Relaxed structures from a DFT study of Ta on As's site in As2Te3 (C2/m)

They can include metastable forms and reference structures, such as a clean host or a free molecule. Learned potentials proposed many of the starting structures, and made any amorphous part.

A periodic cell (As19TaTe30, charge -2, net moment 2 μB), relaxed in DD-RSH-CAM:
50
Lattice="-0.8559 0 9.9521 7.3066 -10.0542 0.0239 7.3066 10.0542 0.0239" pbc="T T T"
Te 5.483 1.844 0.146
Te 5.478 -2.044 0.283
Te 5.323 6.065 0.319
Te 5.349 -6.12 0.431
Te 12.593 -0.028 0.429
As 10.085 -4.042 1.325
As 2.955 -2.079 1.363
As 3.067 1.853 1.41
As 10.081 0.006 1.463
As 10.129 4.027 1.484
Te 7.391 4.099 2.608
Te 7.436 -4.119 2.731
Te 7.372 -0.021 2.695
Te 7.636 -8.065 2.772
Te 7.55 8.052 2.798
Te 3.78 4.072 3.337
Te 3.669 -4.084 3.365
Te 10.822 -2 3.387
Te 3.791 -0.078 3.378
Te 10.792 2.019 3.462
As 8.258 2.056 4.12
As 8.601 -6.099 4.247
As 8.358 -2.061 4.194
As 8.494 6.036 4.232
As 1.332 -0.056 4.271
As 5.286 2.376 5.442
As 5.105 6.212 5.665
As 12.57 0.028 5.803
As 5.428 -6.044 5.87
As 5.079 -1.751 6.362
Te 9.967 -4.006 6.649
Te 2.455 -2.06 6.594
Te 10.079 0.031 6.588
Te 2.923 1.903 6.571
Te 10.214 3.996 6.618
Te 6.255 4.236 7.019
Te 6.444 0.64 7.105
Te 6.301 -8.122 7.321
Te 6.162 8.065 7.279
Te 6.322 -4.131 7.444
Ta 3.955 -0.228 8.166
As 10.784 -1.967 8.568
As 10.805 1.94 8.593
As 3.603 4.045 8.565
As 3.684 -4.233 8.667
Te 1.446 -0.043 9.527
Te 8.419 -6.144 9.624
Te 8.278 -1.998 9.645
Te 8.317 2.029 9.632
Te 8.392 5.988 9.629

A periodic cell (As19TaTe30, charge -2), relaxed in DD-RSH-CAM:
50
Lattice="-0.8559 0 9.9521 7.3066 -10.0542 0.0239 7.3066 10.0542 0.0239" pbc="T T T"
Te 5.469 1.853 0.074
Te 5.314 6.052 0.209
Te 5.501 -2.043 0.25
Te 5.428 -6.159 0.44
Te 12.644 -0.064 0.394
As 10.052 -3.987 1.215
As 2.969 -2.149 1.348
As 3.135 1.858 1.498
As 10.203 0.176 1.627
As 10.261 3.896 1.622
Te 7.375 4.134 2.517
Te 7.377 0.033 2.747
Te 7.765 -8.065 2.837
Te 7.531 -4.113 2.84
Te 7.665 8.091 2.869
Te 3.968 4.063 3.319
Te 3.758 -4.142 3.408
Te 10.909 -1.969 3.428
Te 3.966 -0.062 3.408
Te 10.871 2.011 3.477
As 8.544 5.999 4.211
As 8.771 -6.106 4.319
As 8.453 -2.024 4.251
As 7.688 2.185 4.275
As 1.513 -0.012 4.375
As 5.289 2.274 5.19
As 5.057 6.16 5.596
As 12.478 -0.023 5.74
As 5.435 -6.031 5.877
As 5.017 -1.812 6.397
Te 2.359 -2.012 6.536
Te 9.918 -4.032 6.589
Te 10.001 0.049 6.631
Te 10.21 3.975 6.648
Te 2.682 1.807 6.697
Te 6.204 4.123 6.893
Te 6.325 0.528 7.059
Te 6.084 8.039 7.247
Te 6.251 -8.184 7.26
Te 6.378 -4.169 7.489
Ta 3.797 -0.212 8.148
As 3.549 4 8.484
As 10.758 -1.936 8.57
As 10.827 1.915 8.567
As 3.722 -4.299 8.713
Te 8.403 -6.157 9.679
Te 8.256 -2.017 9.652
Te 1.415 -0.078 9.665
Te 8.351 2 9.658
Te 8.436 5.985 9.669
